Relaxed structures: BaAl2Te4

In BaAl2Te4, one Ba atom in 4 was replaced by Rb or Cs. All runs used one cell of 28 atoms, in which the atoms and the lattice relaxed.

BaAl2Te4 (P4/nbm), relaxed in r2SCAN (our DFT code):
{"group": "P4/nbm", "origin": 2, "cell": {"a": 8.652, "c": 6.741}, "sites": [["Al", "2c", 0.25, 0.75, 0], ["Al", "2d", 0.25, 0.75, 0.5], ["Ba", "2a", 0.25, 0.25, 0], ["Te", "8m", 0.0843, 0.5843, 0.2503]]}

BaAl2Te4 (P4/nbm), relaxed in rVV10 (our DFT code):
{"group": "P4/nbm", "origin": 2, "cell": {"a": 8.605, "c": 6.783}, "sites": [["Al", "2c", 0.25, 0.75, 0], ["Al", "2d", 0.25, 0.75, 0.5], ["Ba", "2a", 0.25, 0.25, 0], ["Te", "8m", 0.0806, 0.5806, 0.2518]]}

BaAl2Te4 (P4/nbm), relaxed in r2SCAN+rVV10+SOC (our DFT code):
{"group": "P4/nbm", "origin": 2, "cell": {"a": 8.548, "c": 6.715}, "sites": [["Al", "2c", 0.25, 0.75, 0], ["Al", "2d", 0.25, 0.75, 0.5], ["Ba", "2a", 0.25, 0.25, 0], ["Te", "8m", 0.0821, 0.5821, 0.2513]]}

Rb substituting for Ba in BaAl2Te4 (P4/nbm), 1 in 4, relaxed in r2SCAN (our DFT code):
{"group": "I422", "cell": {"a": 12.275, "c": 13.538}, "sites": [["Al", "8g", 0.2493, 0.2493, 0], ["Al", "8j", 0.2475, 0.2525, 0.75], ["Ba", "2b", 0, 0, 0.5], ["Ba", "4c", 0, 0.5, 0], ["Rb", "2a", 0, 0, 0], ["Te", "16k", 0.0852, 0.2543, 0.8753], ["Te", "16k", 0.086, 0.2493, 0.3741]]}

Rb substituting for Ba in BaAl2Te4 (P4/nbm), 1 in 4, relaxed in PBEsol (GPAW):
{"group": "I422", "cell": {"a": 11.968, "c": 13.36}, "sites": [["Al", "8g", 0.2489, 0.2489, 0], ["Al", "8j", 0.2474, 0.2526, 0.75], ["Ba", "2b", 0, 0, 0.5], ["Ba", "4c", 0, 0.5, 0], ["Rb", "2a", 0, 0, 0], ["Te", "16k", 0.0789, 0.2532, 0.8745], ["Te", "16k", 0.0803, 0.2495, 0.3736]]}

Rb substituting for Ba in BaAl2Te4 (P4/nbm), 1 in 4, relaxed in rVV10 (our DFT code):
{"group": "I422", "cell": {"a": 12.185, "c": 13.608}, "sites": [["Al", "8g", 0.2484, 0.2484, 0], ["Al", "8j", 0.2474, 0.2526, 0.75], ["Ba", "2b", 0, 0, 0.5], ["Ba", "4c", 0, 0.5, 0], ["Rb", "2a", 0, 0, 0], ["Te", "16k", 0.0804, 0.2529, 0.8742], ["Te", "16k", 0.0823, 0.2496, 0.3737]]}

Rb substituting for Ba in BaAl2Te4 (P4/nbm), 1 in 4, relaxed in r2SCAN+rVV10+SOC (our DFT code):
{"group": "I422", "cell": {"a": 12.124, "c": 13.443}, "sites": [["Al", "8g", 0.2488, 0.2488, 0], ["Al", "8j", 0.2472, 0.2528, 0.75], ["Ba", "2b", 0, 0, 0.5], ["Ba", "4c", 0, 0.5, 0], ["Rb", "2a", 0, 0, 0], ["Te", "16k", 0.0821, 0.2533, 0.8747], ["Te", "16k", 0.0837, 0.2493, 0.3737]]}

Rb substituting for Ba in BaAl2Te4 (P4/nbm), 1 in 4, relaxed in HSE06 (our DFT code):
{"group": "I422", "cell": {"a": 12.264, "c": 13.475}, "sites": [["Al", "8g", 0.2496, 0.2496, 0], ["Al", "8j", 0.2474, 0.2526, 0.75], ["Ba", "2b", 0, 0, 0.5], ["Ba", "4c", 0, 0.5, 0], ["Rb", "2a", 0, 0, 0], ["Te", "16k", 0.0852, 0.2549, 0.8756], ["Te", "16k", 0.0858, 0.2491, 0.374]]}

Cs substituting for Ba in BaAl2Te4 (P4/nbm), 1 in 4, relaxed in r2SCAN (our DFT code):
{"group": "I422", "cell": {"a": 12.373, "c": 13.533}, "sites": [["Al", "8g", 0.2491, 0.2491, 0.5], ["Al", "8j", 0.2477, 0.2523, 0.75], ["Ba", "2b", 0, 0, 0.5], ["Ba", "4c", 0, 0.5, 0], ["Cs", "2a", 0, 0, 0], ["Te", "16k", 0.0863, 0.2487, 0.3735], ["Te", "16k", 0.0875, 0.2585, 0.8757]]}

Cs substituting for Ba in BaAl2Te4 (P4/nbm), 1 in 4, relaxed in PBEsol (GPAW):
{"group": "I422", "cell": {"a": 12.061, "c": 13.355}, "sites": [["Al", "8g", 0.2497, 0.2497, 0.5], ["Al", "8j", 0.2481, 0.2519, 0.75], ["Ba", "2b", 0, 0, 0.5], ["Ba", "4c", 0, 0.5, 0], ["Cs", "2a", 0, 0, 0], ["Te", "16k", 0.0805, 0.2492, 0.3734], ["Te", "16k", 0.0814, 0.2571, 0.8746]]}

Cs substituting for Ba in BaAl2Te4 (P4/nbm), 1 in 4, relaxed in rVV10 (our DFT code):
{"group": "I422", "cell": {"a": 12.278, "c": 13.601}, "sites": [["Al", "8g", 0.2499, 0.2499, 0], ["Al", "8j", 0.2478, 0.2522, 0.75], ["Ba", "2b", 0, 0, 0.5], ["Ba", "4c", 0, 0.5, 0], ["Cs", "2a", 0, 0, 0], ["Te", "16k", 0.0824, 0.2488, 0.3732], ["Te", "16k", 0.0827, 0.2571, 0.8744]]}

Cs substituting for Ba in BaAl2Te4 (P4/nbm), 1 in 4, relaxed in r2SCAN+rVV10+SOC (our DFT code):
{"group": "I422", "cell": {"a": 12.219, "c": 13.432}, "sites": [["Al", "8g", 0.2496, 0.2496, 0.5], ["Al", "8j", 0.2478, 0.2522, 0.75], ["Ba", "2b", 0, 0, 0.5], ["Ba", "4c", 0, 0.5, 0], ["Cs", "2a", 0, 0, 0], ["Te", "16k", 0.0837, 0.2488, 0.3733], ["Te", "16k", 0.0844, 0.2574, 0.8749]]}

Cs substituting for Ba in BaAl2Te4 (P4/nbm), 1 in 4, relaxed in HSE06 (our DFT code):
{"group": "I422", "cell": {"a": 12.364, "c": 13.465}, "sites": [["Al", "8g", 0.2488, 0.2488, 0.5], ["Al", "8j", 0.2475, 0.2525, 0.75], ["Ba", "2b", 0, 0, 0.5], ["Ba", "4c", 0, 0.5, 0], ["Cs", "2a", 0, 0, 0], ["Te", "16k", 0.0861, 0.2484, 0.3734], ["Te", "16k", 0.0875, 0.2588, 0.8762]]}
